Relaxed structures from a DFT study of interstitial P in MgO (Fm-3m)

They can include metastable forms and reference structures, such as a clean host or a free molecule. Learned potentials proposed many of the starting structures, and made any amorphous part.

A periodic cell (Mg80O80P, charge -2, atomic moments summing to 0.5 μB), relaxed in r2SCAN:
161
Lattice="-4.204 8.408 8.408 -8.408 8.408 -4.204 -4.204 -8.408 8.408" pbc="T T T"
O -6.308 6.227 -2.097
Mg -8.456 6.266 -2.108
O -8.544 8.278 -2.084
O -4.214 2.095 -0.021
Mg -2.138 2.096 -0.044
Mg -8.414 4.198 -0.007
O -6.304 4.186 -0.005
Mg -4.206 4.196 -0.009
O -8.422 6.277 -0.002
Mg -6.312 6.266 0.032
Mg -8.41 8.412 -0.026
O -10.501 2.109 2.029
Mg -6.311 0.002 2.116
O -4.216 -0.006 2.095
Mg -2.147 -0.045 2.09
Mg -8.367 2.099 2.068
O -6.275 2.095 2.069
Mg -4.214 2.096 2.09
O -2.18 2.102 2.093
Mg -10.511 4.239 2.059
O -8.398 4.207 2.072
Mg -6.297 4.197 2.097
O -4.203 4.2 2.083
O -10.516 6.328 2.063
Mg -8.41 6.315 2.084
O -6.307 6.275 2.116
Mg -10.518 8.406 2.084
O -8.427 8.412 2.097
Mg -6.308 8.375 2.124
O -10.556 10.502 2.124
Mg -8.454 10.515 2.12
Mg -10.531 12.606 2.102
Mg -10.479 2.126 3.98
O -10.489 -0.128 4.081
O -8.309 2.101 4.097
O -6.237 4.2 4.147
O -10.506 4.296 4.089
O -8.406 6.37 4.14
Mg -6.315 -2.093 4.211
O -4.213 -2.108 4.199
Mg -2.115 -2.102 4.186
Mg -12.571 0.04 4.246
Mg -8.428 0.001 4.211
O -6.292 0.001 4.211
Mg -4.214 -0.013 4.199
O -2.138 -0.009 4.199
Mg -6.278 2.106 4.18
O -4.206 2.093 4.199
Mg -2.147 2.095 4.231
Mg -12.606 4.181 4.199
Mg -8.386 4.221 4.175
Mg -4.201 4.207 4.195
O -2.136 4.202 4.201
Mg -10.503 6.329 4.165
Mg -6.308 6.296 4.209
O -4.202 6.297 4.208
Mg -12.608 8.389 4.203
O -10.521 8.415 4.195
Mg -8.413 8.412 4.187
O -6.313 8.408 4.205
O -12.61 10.499 4.215
Mg -10.53 10.504 4.204
O -8.436 10.502 4.206
O -10.534 12.594 4.215
O -8.155 4.449 6.095
P -10.631 1.977 6.185
Mg -6.302 -4.216 6.297
O -4.21 -4.204 6.271
Mg -8.375 -2.144 6.304
O -6.283 -2.139 6.299
Mg -4.201 -2.115 6.298
Mg -10.483 -0.227 6.336
O -8.314 -0.113 6.309
Mg -6.282 -0.035 6.317
O -4.201 -0.013 6.302
Mg -12.839 2.124 6.328
Mg -8.255 2.067 6.271
O -6.256 2.086 6.301
Mg -4.212 2.091 6.311
Mg -6.257 4.238 6.284
O -4.2 4.198 6.308
O -12.723 4.297 6.298
Mg -10.558 4.354 6.255
Mg -12.648 6.331 6.309
Mg -8.374 6.349 6.278
Mg -4.198 6.323 6.313
O -10.525 6.353 6.289
O -6.242 6.371 6.303
O -12.61 8.413 6.307
Mg -10.516 8.405 6.3
O -8.415 8.417 6.296
Mg -6.288 8.414 6.306
Mg -12.609 10.504 6.319
O -10.516 10.503 6.304
Mg -8.42 10.501 6.29
O -12.619 12.597 6.31
Mg -10.52 12.593 6.305
O -8.415 12.593 6.3
O -9.573 3.053 7.24
O -4.331 -6.286 8.277
O -6.331 -4.204 8.389
O -8.407 -2.135 8.41
Mg -6.298 -2.116 8.404
O -4.2 -2.105 8.393
O -6.245 -0.061 8.414
Mg -8.396 -0.028 8.426
Mg -6.266 2.074 8.447
Mg -8.463 4.15 8.352
Mg -12.649 4.221 8.422
O -6.296 4.196 8.407
Mg -4.218 4.198 8.411
Mg -10.541 6.344 8.441
O -8.42 6.314 8.4
Mg -6.317 6.298 8.393
O -4.209 6.284 8.408
O -12.674 6.367 8.408
Mg -12.624 8.411 8.406
O -10.513 8.416 8.404
Mg -8.416 8.395 8.401
O -6.332 8.407 8.399
Mg -14.706 10.508 8.404
O -12.591 10.508 8.409
Mg -10.502 10.502 8.4
O -10.517 -0.112 8.499
O -12.733 2.101 8.496
Mg -10.555 2.078 8.558
O -8.17 1.897 8.651
O -10.729 4.44 8.659
Mg -6.344 -4.172 10.498
Mg -8.417 -2.106 10.517
O -6.336 -2.087 10.506
Mg -6.321 0.001 10.508
O -8.426 4.191 10.523
Mg -6.335 4.184 10.497
O -14.728 6.275 10.482
Mg -12.619 6.3 10.508
Mg -8.436 6.28 10.493
O -6.352 6.264 10.502
Mg -14.711 8.373 10.477
O -12.605 8.409 10.491
O -8.414 -0.055 10.573
O -10.537 2.087 10.558
Mg -8.385 2.074 10.555
O -6.246 2.096 10.576
O -12.685 4.201 10.575
Mg -10.547 4.235 10.559
O -10.52 6.366 10.574
Mg -6.32 -2.101 12.604
Mg -8.414 -0.014 12.618
O -6.314 0.003 12.611
Mg -10.529 2.094 12.605
O -8.418 2.1 12.612
Mg -12.633 4.198 12.617
O -10.525 4.198 12.619
Mg -8.416 4.205 12.6
O -6.31 4.205 12.603
Mg -14.721 6.268 12.578
O -12.614 6.279 12.617
O -8.399 0.01 14.695
O -10.549 2.099 14.672
Mg -8.44 2.1 14.675

A periodic cell (Mg80O80P, atomic moments summing to 0.7 μB), relaxed in r2SCAN:
161
Lattice="-4.204 8.408 8.408 -8.408 8.408 -4.204 -4.204 -8.408 8.408" pbc="T T T"
O -6.291 6.181 -2.096
Mg -8.439 6.272 -2.113
O -8.477 8.35 -2.122
Mg -2.152 2.099 -0.063
O -4.216 2.102 -0.016
Mg -8.404 4.202 -0.009
O -6.302 4.188 0.01
Mg -4.205 4.198 -0.003
O -8.398 6.3 -0.008
Mg -8.387 8.423 -0.034
Mg -6.299 6.252 0.054
O -10.503 2.117 1.999
Mg -6.306 0.006 2.115
O -4.212 0.001 2.101
Mg -2.136 -0.03 2.087
Mg -8.374 2.108 2.073
O -6.299 2.102 2.101
Mg -4.227 2.103 2.096
O -2.206 2.116 2.09
O -8.404 4.207 2.097
Mg -6.301 4.201 2.113
O -4.209 4.212 2.096
Mg -10.5 4.251 2.052
O -10.5 6.325 2.078
Mg -8.4 6.317 2.095
O -6.302 6.288 2.118
Mg -10.5 8.415 2.084
O -8.404 8.419 2.089
Mg -6.298 8.381 2.129
O -10.514 10.512 2.098
Mg -8.426 10.517 2.116
Mg -10.508 12.612 2.095
Mg -10.534 2.157 3.902
O -10.515 -0.063 4.124
Mg -6.301 -2.087 4.208
O -4.198 -2.093 4.201
Mg -2.097 -2.09 4.186
Mg -12.607 0.007 4.202
Mg -8.423 0.006 4.21
O -6.301 0.013 4.215
Mg -4.201 0 4.198
O -2.101 0.011 4.191
O -8.397 2.115 4.198
Mg -6.278 2.108 4.193
O -4.2 2.103 4.205
Mg -2.128 2.106 4.224
O -10.507 4.247 4.163
Mg -8.382 4.231 4.219
O -6.273 4.203 4.188
Mg -4.197 4.209 4.201
O -12.6 6.311 4.196
Mg -10.499 6.348 4.166
O -8.402 6.34 4.181
Mg -6.295 6.307 4.208
O -4.193 6.302 4.201
Mg -12.599 8.41 4.201
O -10.506 8.422 4.191
Mg -8.403 8.417 4.193
O -6.302 8.408 4.201
O -12.598 10.509 4.207
Mg -10.511 10.511 4.197
O -8.417 10.511 4.197
Mg -12.607 12.61 4.203
O -10.51 12.6 4.198
O -12.606 14.703 4.2
P -10.714 1.804 6.136
Mg -10.573 4.434 6.248
O -8.232 4.367 6.246
Mg -6.294 -4.21 6.293
O -4.193 -4.197 6.283
Mg -8.342 -2.162 6.308
O -6.276 -2.123 6.304
Mg -4.191 -2.102 6.295
O -8.324 -0.071 6.326
Mg -6.261 -0.031 6.313
O -4.186 -0.004 6.3
Mg -8.187 2.072 6.321
O -6.239 2.096 6.309
Mg -4.189 2.102 6.309
Mg -12.927 2.187 6.264
Mg -6.255 4.25 6.304
O -4.188 4.207 6.302
O -12.658 4.262 6.299
Mg -4.192 6.319 6.302
Mg -12.64 6.35 6.307
O -10.516 6.375 6.294
Mg -8.363 6.351 6.3
O -6.256 6.352 6.3
O -12.606 8.42 6.305
Mg -10.506 8.425 6.302
O -8.405 8.421 6.297
Mg -6.294 8.413 6.297
Mg -12.601 10.511 6.31
O -10.507 10.508 6.3
Mg -8.414 10.507 6.287
O -12.611 12.602 6.304
Mg -10.508 12.578 6.303
O -8.396 12.595 6.302
Mg -10.395 -0.353 6.383
O -9.841 2.847 6.929
O -4.314 -6.297 8.286
O -6.317 -4.199 8.4
Mg -4.217 -4.203 8.38
O -8.399 -2.119 8.409
Mg -6.293 -2.102 8.406
Mg -8.369 -0.008 8.442
O -6.268 -0.017 8.416
O -12.621 2.122 8.415
Mg -6.262 2.101 8.448
Mg -12.601 4.231 8.428
Mg -8.44 4.19 8.355
O -6.285 4.205 8.408
O -12.626 6.337 8.41
Mg -10.511 6.346 8.447
O -8.409 6.328 8.407
Mg -6.309 6.304 8.398
O -14.707 8.408 8.4
Mg -12.609 8.416 8.408
O -10.51 8.421 8.412
Mg -8.413 8.409 8.405
O -6.322 8.412 8.397
Mg -14.698 10.516 8.385
O -12.593 10.513 8.403
Mg -10.504 10.508 8.404
O -10.48 -0.066 8.475
O -8.274 2.041 8.539
Mg -10.477 2.107 8.621
O -10.565 4.348 8.564
Mg -6.351 -4.153 10.504
Mg -8.408 -2.098 10.517
O -6.315 -2.088 10.506
O -8.396 -0.016 10.537
Mg -6.299 0.004 10.515
Mg -8.365 2.103 10.545
O -6.267 2.102 10.538
O -12.629 4.21 10.534
O -8.405 4.206 10.519
Mg -6.315 4.205 10.496
O -14.709 6.291 10.489
Mg -12.609 6.314 10.515
Mg -8.414 6.299 10.501
O -6.32 6.295 10.502
Mg -14.711 8.379 10.47
O -12.61 8.421 10.508
O -10.51 2.101 10.567
Mg -10.512 4.252 10.552
O -10.515 6.35 10.551
O -6.306 -4.205 12.602
Mg -6.303 -2.1 12.608
Mg -8.401 -0.006 12.608
Mg -10.518 2.103 12.608
O -8.406 2.107 12.602
Mg -12.616 4.201 12.61
O -10.51 4.213 12.616
Mg -8.401 4.217 12.6
O -6.297 4.218 12.596
Mg -14.716 6.27 12.572
O -12.613 6.3 12.621
O -8.398 0.008 14.691
O -10.537 2.104 14.675
Mg -8.449 2.103 14.656

A periodic cell (Mg80O80P, charge +2, atomic moments summing to 0.7 μB), relaxed in r2SCAN:
161
Lattice="-4.204 8.408 8.408 -8.408 8.408 -4.204 -4.204 -8.408 8.408" pbc="T T T"
Mg -8.407 6.337 -2.061
O -6.307 6.318 -2.081
O -8.4 8.418 -2.101
O -4.181 2.112 0.011
Mg -2.084 2.103 -0.004
Mg -8.41 4.215 0.019
O -6.296 4.211 0.014
Mg -4.193 4.212 0.003
Mg -10.503 6.3 -0.001
O -8.401 6.313 0.008
Mg -6.3 6.317 0.009
O -10.503 8.391 -0.011
Mg -8.398 8.404 0.003
Mg -10.504 10.453 0.003
Mg -6.257 0.044 2.096
O -4.182 0.013 2.1
Mg -2.088 0.005 2.097
O -10.507 2.116 2.093
Mg -8.4 2.126 2.092
O -6.289 2.116 2.101
Mg -4.182 2.116 2.1
O -2.085 2.122 2.114
Mg -10.506 4.207 2.095
O -8.401 4.209 2.095
Mg -6.3 4.214 2.094
O -4.182 4.216 2.108
O -10.505 6.294 2.097
Mg -8.393 6.3 2.097
O -6.289 6.311 2.101
Mg -10.502 8.336 2.099
O -8.39 8.393 2.103
O -10.512 10.322 2.107
Mg -8.406 10.455 2.105
Mg -11.219 11.9 2.81
O -12.512 10.611 4.1
O -2.107 -4.2 4.208
Mg -6.29 -2.106 4.209
O -4.199 -2.11 4.195
O -10.505 -0.017 4.179
Mg -8.412 0.014 4.205
O -6.306 -0.001 4.191
Mg -4.197 -0.038 4.176
O -12.602 2.1 4.194
Mg -10.508 2.108 4.195
O -8.416 2.102 4.192
Mg -6.341 2.104 4.173
O -4.199 2.103 4.207
Mg -12.596 4.205 4.179
O -10.499 4.203 4.189
Mg -8.405 4.207 4.182
O -6.317 4.205 4.188
Mg -4.26 4.211 4.2
Mg -10.492 6.289 4.194
O -8.394 6.3 4.196
Mg -6.305 6.31 4.19
O -4.163 6.311 4.202
Mg -12.6 8.386 4.182
O -10.496 8.356 4.228
Mg -8.371 8.372 4.203
O -6.292 8.41 4.199
O -8.407 10.508 4.207
O -12.604 14.713 4.197
Mg -10.407 10.319 4.394
O -10.515 12.611 4.388
Mg -4.394 1.909 6.204
Mg -12.576 6.336 6.25
O -8.397 -4.204 6.326
Mg -6.299 -4.205 6.307
O -4.204 -4.205 6.3
Mg -8.412 -2.104 6.316
O -6.318 -2.111 6.295
Mg -4.205 -2.123 6.296
O -4.232 -0.055 6.292
Mg -10.509 0.005 6.309
O -8.421 -0.01 6.297
Mg -6.352 -0.044 6.291
Mg -12.604 2.096 6.286
O -10.512 2.105 6.301
Mg -8.426 2.094 6.296
O -6.36 2.072 6.291
O -12.59 4.218 6.264
Mg -10.466 4.206 6.259
O -8.408 4.204 6.295
Mg -6.371 4.206 6.296
O -4.385 4.205 6.306
O -10.487 6.301 6.295
Mg -8.397 6.314 6.294
O -6.317 6.321 6.299
Mg -4.264 6.304 6.295
O -12.597 8.446 6.267
Mg -10.487 8.375 6.341
O -8.396 8.416 6.304
Mg -6.298 8.417 6.3
Mg -12.6 10.529 6.326
Mg -8.372 10.511 6.344
O -10.496 10.487 6.359
O -12.639 12.624 6.358
Mg -10.507 12.615 6.378
Mg -12.436 4.228 8.236
O -12.547 6.377 8.338
O -6.293 -4.2 8.393
O -8.398 -2.092 8.405
Mg -6.298 -2.094 8.383
O -4.195 -2.101 8.389
O -10.51 0.012 8.41
Mg -8.412 0.005 8.401
O -6.287 0.027 8.383
Mg -10.494 2.095 8.408
O -8.412 2.104 8.403
Mg -6.336 2.115 8.39
O -12.617 2.153 8.417
O -10.469 4.217 8.395
Mg -8.407 4.211 8.403
O -6.355 4.214 8.43
Mg -10.456 6.334 8.384
O -8.396 6.321 8.401
Mg -6.334 6.34 8.405
O -10.485 8.422 8.414
Mg -8.387 8.425 8.409
O -6.29 8.417 8.404
O -14.695 8.455 8.379
Mg -12.577 8.461 8.378
O -12.601 10.526 8.406
Mg -10.49 10.519 8.426
Mg -4.392 4.305 8.597
P -14.148 4.749 9.941
Mg -6.293 -4.192 10.427
O -14.657 6.359 10.441
Mg -8.41 -2.093 10.487
O -6.284 -2.071 10.457
Mg -10.498 0 10.506
O -8.394 0.009 10.502
Mg -6.295 0.052 10.455
O -10.517 2.116 10.508
Mg -8.405 2.102 10.504
O -6.285 2.121 10.48
O -12.509 4.242 10.523
Mg -10.432 4.209 10.514
O -8.403 4.206 10.515
O -10.462 6.327 10.499
Mg -8.386 6.317 10.506
O -6.297 6.312 10.504
Mg -12.432 6.474 10.495
O -12.594 8.449 10.494
Mg -14.702 8.489 10.494
Mg -6.345 4.215 10.552
Mg -6.291 -1.927 12.428
O -6.31 -4.151 12.515
Mg -8.412 0.023 12.602
Mg -10.503 2.106 12.61
O -8.403 2.108 12.601
Mg -6.301 2.126 12.602
O -10.517 4.207 12.605
Mg -8.407 4.204 12.622
O -12.618 6.305 12.574
Mg -16.806 8.413 12.603
Mg -12.611 4.206 12.674
Mg -14.708 6.301 12.676
O -8.382 -0.014 14.702
O -10.498 2.101 14.709
Mg -8.406 2.11 14.706

A periodic cell (Mg80O80P, charge +4, atomic moments summing to 0.8 μB), relaxed in r2SCAN:
161
Lattice="-4.204 8.408 8.408 -8.408 8.408 -4.204 -4.204 -8.408 8.408" pbc="T T T"
O -4.204 4.201 -2.078
O -6.308 6.312 -2.074
O -8.403 8.416 -2.104
Mg -8.411 6.347 -2.041
O -4.184 2.108 0.019
Mg -2.086 2.098 -0.012
Mg -8.41 4.214 0.024
O -6.289 4.208 0.021
Mg -4.198 4.209 0.004
Mg -10.505 6.289 0
O -8.401 6.308 0.011
Mg -6.3 6.312 0.017
Mg -8.392 8.382 -0.002
Mg -10.496 10.385 -0.015
Mg -6.256 0.049 2.095
O -4.185 0.009 2.099
Mg -2.091 -0.007 2.089
O -10.516 2.136 2.091
Mg -8.408 2.137 2.091
O -6.293 2.115 2.104
Mg -4.185 2.113 2.098
O -2.085 2.143 2.138
Mg -10.511 4.21 2.093
O -8.404 4.207 2.098
Mg -6.314 4.212 2.091
O -4.148 4.216 2.141
O -10.512 6.289 2.096
Mg -8.402 6.289 2.098
O -6.286 6.303 2.108
Mg -10.506 8.322 2.096
O -8.398 8.378 2.103
O -10.473 10.387 2.066
Mg -8.393 10.385 2.092
Mg -11.371 11.745 2.956
O -12.509 10.608 4.092
O -2.106 -4.202 4.205
Mg -6.291 -2.108 4.207
O -4.207 -2.12 4.186
Mg -4.201 -0.066 4.159
O -10.509 -0.037 4.158
Mg -8.419 0.021 4.207
O -6.31 -0.001 4.186
O -2.096 -0.032 4.194
Mg -10.516 2.117 4.195
O -8.429 2.1 4.192
Mg -6.37 2.102 4.158
O -4.178 2.122 4.197
O -10.513 4.202 4.193
Mg -8.419 4.206 4.184
O -6.328 4.204 4.194
Mg -4.318 4.214 4.186
Mg -10.504 6.279 4.192
O -8.405 6.295 4.202
Mg -6.325 6.31 4.185
O -4.147 6.297 4.212
Mg -8.366 8.346 4.205
O -10.499 8.35 4.218
O -6.296 8.407 4.197
O -8.405 10.53 4.179
O -12.589 14.723 4.177
O -10.48 12.647 4.315
Mg -10.35 10.271 4.436
Mg -4.441 1.861 6.14
Mg -6.3 -4.206 6.307
O -4.218 -4.206 6.288
Mg -8.413 -2.102 6.332
O -6.327 -2.115 6.285
Mg -4.207 -2.131 6.291
Mg -6.368 -0.057 6.29
O -4.225 -0.06 6.282
Mg -10.512 0.01 6.319
O -8.429 -0.015 6.293
Mg -12.605 2.087 6.276
O -10.522 2.104 6.301
Mg -8.436 2.095 6.295
O -6.363 2.082 6.282
O -12.62 4.212 6.269
Mg -10.468 4.202 6.252
O -8.418 4.201 6.299
Mg -6.381 4.207 6.292
O -4.316 4.243 6.266
Mg -12.588 6.325 6.251
O -10.513 6.292 6.311
Mg -8.412 6.307 6.297
O -6.331 6.316 6.297
Mg -4.322 6.324 6.29
O -12.605 8.431 6.279
O -8.409 8.418 6.3
Mg -6.312 8.421 6.298
Mg -12.603 10.524 6.337
Mg -10.499 8.357 6.356
O -10.495 10.494 6.361
Mg -8.364 10.507 6.365
O -12.623 12.626 6.354
Mg -10.51 12.614 6.385
Mg -12.423 4.198 8.211
O -4.202 -6.312 8.394
O -6.3 -4.205 8.376
Mg -4.191 -4.207 8.37
O -8.398 -2.096 8.411
Mg -6.301 -2.096 8.375
O -4.205 -2.108 8.389
O -10.512 0.009 8.416
Mg -8.414 0.002 8.402
O -6.285 0.024 8.379
Mg -4.197 -0.04 8.386
Mg -10.491 2.086 8.403
O -8.415 2.101 8.404
Mg -6.346 2.111 8.388
O -12.626 2.151 8.421
O -10.484 4.21 8.42
Mg -8.408 4.206 8.396
O -6.354 4.217 8.411
O -12.616 6.311 8.401
Mg -10.468 6.321 8.392
O -8.409 6.317 8.403
Mg -6.358 6.354 8.403
O -14.7 8.45 8.403
O -10.507 8.406 8.422
Mg -8.399 8.42 8.41
O -6.295 8.42 8.402
Mg -12.589 8.462 8.385
O -12.606 10.525 8.408
Mg -10.497 10.519 8.434
O -14.571 4.349 8.557
Mg -4.434 4.368 8.635
P -14.264 4.661 10.053
Mg -6.291 -4.197 10.366
Mg -6.298 0.056 10.448
O -12.769 4.35 10.364
O -14.573 6.157 10.361
Mg -8.413 -2.093 10.484
O -6.288 -2.101 10.468
Mg -10.495 -0.015 10.505
O -8.393 0.008 10.506
O -10.547 2.139 10.5
Mg -8.4 2.099 10.502
O -6.279 2.119 10.476
Mg -10.379 4.204 10.507
O -8.39 4.202 10.509
O -10.48 6.296 10.498
Mg -8.384 6.312 10.502
O -6.292 6.305 10.493
Mg -12.423 6.503 10.508
O -12.624 8.445 10.495
Mg -14.712 8.554 10.498
Mg -6.35 4.211 10.56
Mg -6.307 -1.902 12.411
Mg -8.419 0.03 12.599
Mg -10.506 2.105 12.603
O -8.411 2.11 12.595
Mg -6.304 2.135 12.599
O -10.556 4.208 12.567
Mg -8.402 4.203 12.62
O -12.632 6.292 12.554
Mg -12.604 4.211 12.729
Mg -14.708 6.321 12.73
O -8.367 -0.033 14.695
O -10.503 2.099 14.7
Mg -8.414 2.119 14.701
Mg -8.403 0.008 16.804

A periodic cell (Mg39O39P, atomic moments summing to 0.7 μB), relaxed in r2SCAN:
79
Lattice="-6.306 4.204 6.306 -6.306 -6.306 4.204 6.306 4.204 6.306" pbc="T T T"
O -2.089 -2.111 2.074
Mg -2.143 -0.054 2.107
O -0.013 -0.104 2.105
O -4.135 -2.118 4.12
Mg -4.196 -4.205 4.197
Mg -2.065 -2.129 4.152
Mg -4.204 -0.033 4.208
O -2.091 -0.01 4.201
Mg 0.001 -0.025 4.225
O -4.223 2.073 4.198
Mg -2.121 2.109 4.214
O -0.016 2.095 4.205
Mg 2.093 2.125 4.165
P -6.005 -2.318 6.137
Mg -6.384 -4.523 6.271
O -4.145 -4.266 6.287
O -1.975 -2.091 6.301
O 0.014 0.006 6.296
O -4.127 0.067 6.315
Mg -2.043 0.052 6.297
Mg -6.262 0.198 6.299
O -6.294 2.138 6.284
Mg -4.169 2.124 6.297
O -2.082 2.103 6.315
Mg 0.004 2.106 6.293
O 2.067 2.147 6.281
O -4.226 4.189 6.34
Mg -2.133 4.21 6.338
Mg 2.124 4.214 6.321
O 4.22 4.194 6.317
Mg -3.846 -1.998 6.372
O 0.004 4.221 6.351
O -7.048 -1.439 6.921
Mg -8.383 -0.052 8.339
O -0.001 2.087 8.315
Mg -2.047 -2.103 8.445
Mg 0.02 -0.053 8.361
Mg -4.187 0.019 8.43
O -2.081 -0.006 8.394
Mg -6.299 2.099 8.426
O -4.187 2.111 8.401
Mg -2.126 2.093 8.374
Mg 2.139 2.071 8.363
Mg -4.177 4.179 8.412
O -2.082 4.183 8.415
Mg 0.005 4.208 8.39
O 2.093 4.179 8.406
O -4.135 -2.073 8.462
O -6.232 0.11 8.528
O -8.541 -2.163 8.558
Mg -6.307 -2.07 8.611
Mg -0.037 2.061 10.212
O 0.001 -0.112 10.397
O -8.391 -0.003 10.516
Mg -6.297 0.035 10.535
O -4.181 0.002 10.532
Mg -2.087 -0.019 10.495
O -6.295 2.119 10.527
Mg -4.225 2.101 10.478
O -2.125 2.092 10.476
O -4.23 4.203 10.485
Mg -2.12 4.218 10.52
O -0.006 4.191 10.496
O -2.09 6.332 10.475
Mg 0.004 6.303 10.476
Mg -2.319 2.023 12.549
O -2.252 4.367 12.537
O -2.147 -0.057 12.614
Mg -8.379 -0.032 12.602
O -6.297 -0.018 12.604
Mg -4.226 -0.045 12.618
Mg -6.279 2.093 12.602
O -4.252 2.088 12.6
Mg -4.227 4.246 12.587
Mg -2.137 6.335 12.585
Mg 0.015 8.366 12.573
O -6.29 2.07 14.688
Mg -4.223 2.094 14.745
O -4.209 4.192 14.688

A periodic cell (Mg39O39P, charge +5), relaxed in HSE06:
79
Lattice="-6.306 4.204 6.306 -6.306 -6.306 4.204 6.306 4.204 6.306" pbc="T T T"
Mg -1.757 -0.322 1.765
O -2.097 -2.143 2.12
O 0.067 -0.004 2.109
P -3.155 1.049 3.15
O -2.269 0.182 4.041
O -4.041 1.939 4.017
Mg -4.209 -4.236 4.206
O -4.204 -2.16 4.206
Mg -2.105 -2.23 4.207
Mg 0.137 0.011 4.205
O 0.066 2.103 4.191
Mg 2.132 2.099 4.203
Mg -4.551 -0.334 4.522
Mg -1.758 2.42 4.534
O -4.184 4.156 6.243
Mg -6.169 -4.218 6.3
O -4.179 -4.221 6.292
O -6.329 -2.13 6.296
O -2.124 -2.043 6.256
O -4.211 0.019 6.343
O -0.04 0.045 6.27
O -6.285 2.108 6.277
O 0.021 4.195 6.33
Mg -4.182 -2.176 6.361
Mg -6.383 0.028 6.369
Mg -2.113 0.024 6.422
Mg -4.203 2.107 6.431
O -2.104 2.105 6.36
Mg 0.085 2.111 6.403
O 2.122 2.147 6.363
O -8.404 -2.065 8.385
O -4.191 -2.1 8.382
Mg -2.099 -2.108 8.374
Mg -6.231 -2.039 8.377
Mg -8.414 -0.001 8.406
O -6.307 -0.002 8.406
Mg -4.2 -0.002 8.406
O -2.086 -0.001 8.405
Mg -0.001 -0.001 8.405
Mg -6.231 2.035 8.435
Mg 2.111 1.983 8.431
O -4.19 2.097 8.429
Mg -2.098 2.105 8.437
Mg -4.173 4.204 8.404
O -2.129 4.191 8.422
Mg -0.138 4.199 8.418
O 0.038 2.135 8.451
O 2.269 4.361 8.587
Mg -4.203 -2.109 10.381
Mg -6.383 -0.031 10.443
Mg -2.113 -0.027 10.389
Mg -4.183 2.173 10.45
O -2.104 -2.108 10.45
O -8.424 -0.025 10.504
O -4.21 -0.022 10.469
O -0.04 -0.047 10.541
Mg -0.087 2.001 10.518
O -6.329 2.127 10.515
O -4.179 4.219 10.519
Mg -2.134 4.201 10.506
O -0.068 4.212 10.51
O -2.129 6.316 10.491
Mg -0.138 6.308 10.495
Mg -8.432 -2.046 10.58
O -2.124 2.041 10.555
Mg -4.551 0.333 12.29
Mg -2.125 6.247 12.537
Mg -8.441 0 12.611
O -6.374 -0.012 12.607
Mg -6.393 2.2 12.599
O -4.204 2.158 12.605
Mg -2.105 2.227 12.604
Mg -4.209 4.234 12.605
O -2.118 4.226 12.613
O -2.271 -0.184 12.769
O -6.268 2.067 14.665
Mg -4.195 2.219 14.686
O -4.222 4.203 14.712
Mg -6.221 2.09 16.714

A periodic cell (Mg39O39P, charge +4, net moment 1 μB), relaxed in HSE06:
79
Lattice="-6.306 4.204 6.306 -6.306 -6.306 4.204 6.306 4.204 6.306" pbc="T T T"
Mg -1.891 0.011 1.904
O -2.097 -2.038 2.104
O 0.053 0.019 2.096
P -3.732 0.469 3.743
O -4.045 1.961 4.045
O -2.241 0.159 4.052
Mg -4.191 -4.253 4.195
O -4.157 -2.196 4.166
Mg -2.081 -2.196 4.188
Mg 0.137 0.029 4.191
O 0.061 2.136 4.165
Mg 2.13 2.079 4.226
Mg -1.887 2.309 4.184
Mg -5.066 -0.847 5.05
O -6.199 -1.989 6.191
O -2.092 2.11 6.235
Mg -6.251 -4.196 6.262
O -4.175 -4.246 6.292
O -2.071 -2.072 6.27
O -0.018 0.031 6.252
O -6.283 2.133 6.27
Mg 0.028 2.127 6.306
O 2.108 2.155 6.338
Mg -2.08 0.028 6.386
O -4.154 0.059 6.381
Mg -4.185 2.122 6.384
Mg -4.018 -2.32 6.488
Mg -6.52 0.192 6.513
O -8.37 -2.051 8.361
O -4.177 -2.094 8.406
Mg -2.048 -2.086 8.408
Mg -6.249 -2.037 8.402
Mg -8.428 0.022 8.436
O -6.312 0.039 8.441
Mg -4.188 0.03 8.425
O -2.069 0.016 8.404
Mg 0.016 -0.028 8.351
Mg 2.118 2.018 8.399
Mg -6.281 2.146 8.445
O -4.198 2.123 8.406
Mg -2.125 2.122 8.363
O 0.027 2.129 8.385
Mg -4.171 4.212 8.386
O -2.107 4.198 8.376
Mg -0.093 4.215 8.385
O 2.262 4.358 8.557
Mg -0.211 1.877 10.33
O -10.481 -2.138 10.433
Mg -4.198 -2.093 10.393
Mg -8.391 -2.088 10.491
O -6.259 -2.089 10.522
O -2.101 -2.091 10.47
O 0.002 -0.053 10.477
O -8.393 -0.016 10.504
Mg -6.306 0.006 10.499
O -4.199 -0.003 10.475
Mg -2.119 -0.021 10.468
O -2.137 2.093 10.485
O -6.323 2.158 10.503
Mg -4.197 2.15 10.464
O -4.175 4.222 10.51
Mg -2.139 4.216 10.492
O -0.098 4.257 10.457
O -2.116 6.334 10.485
Mg -0.1 6.32 10.476
Mg -4.203 0.203 12.416
Mg -8.372 -0.037 12.588
O -6.252 -0.003 12.601
O -2.069 0.029 12.592
Mg -6.303 2.13 12.579
O -4.189 2.147 12.599
Mg -2.087 2.158 12.566
Mg -4.198 4.231 12.599
O -2.139 4.249 12.622
Mg -2.139 6.346 12.589
O -6.252 2.073 14.67
Mg -4.178 2.22 14.673
O -4.204 4.215 14.696
Mg -6.244 2.094 16.75
